Relaxed structures: Ca3GeO

In Ca3GeO, one Ge atom in 6 was replaced by Sb or Bi. All runs used one cell of 30 atoms, in which the atoms and the lattice relaxed.

Ca3GeO (Imma), relaxed in r2SCAN:
{"group": "Imma", "cell": {"a": 6.646, "b": 9.405, "c": 6.673}, "sites": [["Ca", "4e", 0, 0.25, 0.4596], ["Ca", "8g", 0.25, 0.0206, 0.75], ["Ge", "4e", 0, 0.25, 0.9989], ["O", "4b", 0, 0, 0.5]]}

Sb substituting for Ge in Ca3GeO (Imma), 1 in 6, relaxed in r2SCAN:
{"group": "Imm2", "cell": {"a": 9.445, "b": 19.989, "c": 6.676}, "sites": [["Ca", "2a", 0, 0, 0.2242], ["Ca", "2b", 0, 0.5, 0.766], ["Ca", "4d", 0, 0.1692, 0.7763], ["Ca", "4d", 0, 0.3307, 0.2231], ["Ca", "8e", 0.2323, 0.0838, 0.5004], ["Ca", "8e", 0.2356, 0.2489, 0.4961], ["Ca", "8e", 0.2448, 0.4142, 0.5062], ["Ge", "2a", 0, 0, 0.7507], ["Ge", "4d", 0, 0.1666, 0.2498], ["Ge", "4d", 0, 0.3341, 0.7489], ["O", "4c", 0.2499, 0, 0.2509], ["O", "8e", 0.25, 0.1667, 0.7496], ["Sb", "2b", 0, 0.5, 0.2517]]}

Sb substituting for Ge in Ca3GeO (Imma), 1 in 6, relaxed in PBEsol:
{"group": "Imm2", "cell": {"a": 9.373, "b": 19.838, "c": 6.627}, "sites": [["Ca", "2a", 0, 0, 0.2255], ["Ca", "2b", 0, 0.5, 0.7654], ["Ca", "4d", 0, 0.169, 0.7751], ["Ca", "4d", 0, 0.3308, 0.2242], ["Ca", "8e", 0.2331, 0.0838, 0.5002], ["Ca", "8e", 0.2363, 0.249, 0.4966], ["Ca", "8e", 0.245, 0.4143, 0.5059], ["Ge", "2a", 0, 0, 0.7506], ["Ge", "4d", 0, 0.1667, 0.2497], ["Ge", "4d", 0, 0.3341, 0.749], ["O", "4c", 0.25, 0, 0.2507], ["O", "8e", 0.2499, 0.3333, 0.2497], ["Sb", "2b", 0, 0.5, 0.2516]]}

Bi substituting for Ge in Ca3GeO (Imma), 1 in 6, relaxed in r2SCAN:
{"group": "Imm2", "cell": {"a": 9.46, "b": 20.02, "c": 6.687}, "sites": [["Bi", "2b", 0, 0.5, 0.2517], ["Ca", "2a", 0, 0, 0.2251], ["Ca", "2b", 0, 0.5, 0.764], ["Ca", "4d", 0, 0.1698, 0.7751], ["Ca", "4d", 0, 0.33, 0.2241], ["Ca", "8e", 0.2315, 0.084, 0.5002], ["Ca", "8e", 0.2361, 0.2487, 0.4955], ["Ca", "8e", 0.2468, 0.4137, 0.5076], ["Ge", "2a", 0, 0, 0.7509], ["Ge", "4d", 0, 0.1667, 0.2496], ["Ge", "4d", 0, 0.3341, 0.7488], ["O", "4c", 0.2493, 0, 0.251], ["O", "8e", 0.2497, 0.1669, 0.7496]]}

Bi substituting for Ge in Ca3GeO (Imma), 1 in 6, relaxed in PBEsol:
{"group": "Imm2", "cell": {"a": 9.389, "b": 19.871, "c": 6.638}, "sites": [["Bi", "2b", 0, 0.5, 0.2516], ["Ca", "2a", 0, 0, 0.2266], ["Ca", "2b", 0, 0.5, 0.7633], ["Ca", "4d", 0, 0.1695, 0.7738], ["Ca", "4d", 0, 0.3301, 0.2254], ["Ca", "8e", 0.2324, 0.0841, 0.4997], ["Ca", "8e", 0.2369, 0.2489, 0.4962], ["Ca", "8e", 0.2471, 0.4138, 0.5072], ["Ge", "2a", 0, 0, 0.7508], ["Ge", "4d", 0, 0.1668, 0.2494], ["Ge", "4d", 0, 0.3341, 0.749], ["O", "4c", 0.2494, 0, 0.2508], ["O", "8e", 0.2498, 0.1669, 0.7496]]}
